Ba2Mg3Ge (R-3m)

Ba2Mg3Ge was built from Ba2Mg3Al (R-3m) by replacing Al by Ge.

Our DFT code relaxed the cell in r2SCAN, with our DFT code's soft PAW datasets, plane waves to 500 eV, Gaussian smearing of 0.1 eV. A copy was also relaxed with the hybrid HSE06 (our DFT code), PBEsol (our DFT code) and the machine-learned potential SevenNet-0.

Computing times, on virtual CPUs of a shared AMD EPYC server
Method | k-points | One run
r2SCAN (our DFT code) | 8×8×8 | 83 s on 1 CPU
PBEsol (our DFT code) | 8×8×8 | 56 s on 1 CPU
OFR2 (VASP) | 8×8×8 | not given
HISS (our DFT code) | 7×7×7 | 41 s on 8 CPUs
HSE06 (our DFT code) | 7×7×7 | 41 s on 8 CPUs
SevenNet-0 | n/a | under 1 s on 1 CPU
One run is the wall time to compute the 6-atom cell from scratch, at fixed geometry with those k-points, plus any analysis of its bands, orbitals and charges, which differs between methods.

HSE06 tends to make a metal's bands too wide and its moments too large, so a GGA is often nearer to measurement. The density of states is a broadened average over interpolated bands, and can be 20% or more from the value at the Fermi level itself.

data_Ba2Mg3Ge
_symmetry_space_group_name_H-M 'R-3m'
_symmetry_Int_Tables_number 166
_cell_length_a 6.191
_cell_length_b 6.191
_cell_length_c 16.301
_cell_angle_alpha 90
_cell_angle_beta 90
_cell_angle_gamma 120
loop_
_atom_site_label
_atom_site_fract_x
_atom_site_fract_y
_atom_site_fract_z
Mg1 0 0.5 0.5
Ge1 0 0 0
Ba1 0 0 0.3659

Property | r2SCAN | HSE06 | PBEsol | SevenNet-0
Formation energy (eV/atom) | −0.226 | −0.216 | −0.241 | −0.242
Volume per atom (Å³) | 30.07 | 30.12 | 28.77 | 30.01
Bulk modulus (GPa) | n/a | 29 | 30 | 27
Density of states at E_F (states/eV per atom) | 0.66 | 0.54 | 0.69 | n/a
Shear modulus (GPa) | n/a | 17 | 19 | 13
Debye temperature from elasticity (K) | n/a | 225 | 233 | 194
Highest phonon at Γ (cm⁻¹) | 267 | 268 | 275 | 176

It has no band gap in r2SCAN, and the states at the Fermi level are mainly Mg p, Ba d and Ge p. It has none in HISS or HSE06 either.

At 0 K, r2SCAN finds no imaginary vibration at the zone centre.